Relaxed structures: WMn2Si

In WMn2Si, one Si atom in 8 was replaced by Ge or As. All runs used one cell of 32 atoms, in which the atoms and the lattice relaxed.

WMn2Si (P4/mmm), relaxed in PBEsol (GPAW):
{"group": "P4/mmm", "cell": {"a": 4.026, "c": 2.944}, "sites": [["Mn", "2e", 0, 0.5, 0.5], ["Si", "1c", 0.5, 0.5, 0], ["W", "1a", 0, 0, 0]]}

WMn2Si (P4/mmm), relaxed in MS-B86bl (VASP):
{"group": "P4/mmm", "cell": {"a": 4.027, "c": 2.946}, "sites": [["Mn", "2e", 0, 0.5, 0.5], ["Si", "1c", 0.5, 0.5, 0], ["W", "1a", 0, 0, 0]]}

Ge substituting for Si in WMn2Si (P4/mmm), 1 in 8, spin-polarized, relaxed in r2SCAN (our DFT code):
{"group": "I4/mmm", "cell": {"a": 8.069, "c": 11.805}, "sites": [["Ge", "2b", 0, 0, 0.5], ["Mn", "16n", 0, 0.2496, 0.1248], ["Mn", "16n", 0, 0.2522, 0.3738], ["Si", "2a", 0, 0, 0], ["Si", "4c", 0, 0.5, 0], ["Si", "4d", 0, 0.5, 0.25], ["Si", "4e", 0, 0, 0.2482], ["W", "8f", 0.25, 0.25, 0.25], ["W", "8h", 0.2492, 0.2492, 0]]}

Ge substituting for Si in WMn2Si (P4/mmm), 1 in 8, spin-polarized, relaxed in PBEsol (GPAW):
{"group": "I4/mmm", "cell": {"a": 8.066, "c": 11.795}, "sites": [["Ge", "2a", 0, 0, 0], ["Mn", "16n", 0, 0.2496, 0.3751], ["Mn", "16n", 0, 0.2521, 0.1261], ["Si", "2b", 0, 0, 0.5], ["Si", "4c", 0, 0.5, 0], ["Si", "4d", 0, 0.5, 0.25], ["Si", "4e", 0, 0, 0.2514], ["W", "8f", 0.25, 0.25, 0.25], ["W", "8h", 0.2492, 0.2492, 0.5]]}

Ge substituting for Si in WMn2Si (P4/mmm), 1 in 8, spin-polarized, relaxed in MS-B86bl (VASP):
{"group": "I4/mmm", "cell": {"a": 8.071, "c": 11.794}, "sites": [["Ge", "2b", 0, 0, 0.5], ["Mn", "16n", 0, 0.25, 0.124], ["Mn", "16n", 0, 0.2514, 0.373], ["Si", "2a", 0, 0, 0], ["Si", "4c", 0, 0.5, 0], ["Si", "4d", 0, 0.5, 0.25], ["Si", "4e", 0, 0, 0.2474], ["W", "8f", 0.25, 0.25, 0.25], ["W", "8h", 0.2498, 0.2498, 0]]}

As substituting for Si in WMn2Si (P4/mmm), 1 in 8, relaxed in r2SCAN (our DFT code):
{"group": "I4/mmm", "cell": {"a": 8.079, "c": 11.766}, "sites": [["As", "2b", 0, 0, 0.5], ["Mn", "16n", 0, 0.25, 0.1248], ["Mn", "16n", 0, 0.2505, 0.3746], ["Si", "2a", 0, 0, 0], ["Si", "4c", 0, 0.5, 0], ["Si", "4d", 0, 0.5, 0.25], ["Si", "4e", 0, 0, 0.2458], ["W", "8f", 0.25, 0.25, 0.25], ["W", "8h", 0.2482, 0.2482, 0]]}

As substituting for Si in WMn2Si (P4/mmm), 1 in 8, relaxed in PBEsol (GPAW):
{"group": "I4/mmm", "cell": {"a": 8.066, "c": 11.79}, "sites": [["As", "2b", 0, 0, 0.5], ["Mn", "16n", 0, 0.2501, 0.1249], ["Mn", "16n", 0, 0.2504, 0.3746], ["Si", "2a", 0, 0, 0], ["Si", "4c", 0, 0.5, 0], ["Si", "4d", 0, 0.5, 0.25], ["Si", "4e", 0, 0, 0.2464], ["W", "8f", 0.25, 0.25, 0.25], ["W", "8h", 0.248, 0.248, 0]]}

As substituting for Si in WMn2Si (P4/mmm), 1 in 8, relaxed in MS-B86bl (VASP):
{"group": "I4/mmm", "cell": {"a": 8.073, "c": 11.765}, "sites": [["As", "2b", 0, 0, 0.5], ["Mn", "16n", 0, 0.2502, 0.1243], ["Mn", "16n", 0, 0.2502, 0.3738], ["Si", "2a", 0, 0, 0], ["Si", "4c", 0, 0.5, 0], ["Si", "4d", 0, 0.5, 0.25], ["Si", "4e", 0, 0, 0.2459], ["W", "8f", 0.25, 0.25, 0.25], ["W", "8h", 0.2486, 0.2486, 0]]}

As substituting for Si in WMn2Si (P4/mmm), 1 in 8, relaxed in r2SCAN+rVV10 (our DFT code):
{"group": "I4/mmm", "cell": {"a": 8.062, "c": 11.741}, "sites": [["As", "2b", 0, 0, 0.5], ["Mn", "16n", 0, 0.2501, 0.1249], ["Mn", "16n", 0, 0.2504, 0.3746], ["Si", "2a", 0, 0, 0], ["Si", "4c", 0, 0.5, 0], ["Si", "4d", 0, 0.5, 0.25], ["Si", "4e", 0, 0, 0.2459], ["W", "8f", 0.25, 0.25, 0.25], ["W", "8h", 0.2482, 0.2482, 0]]}
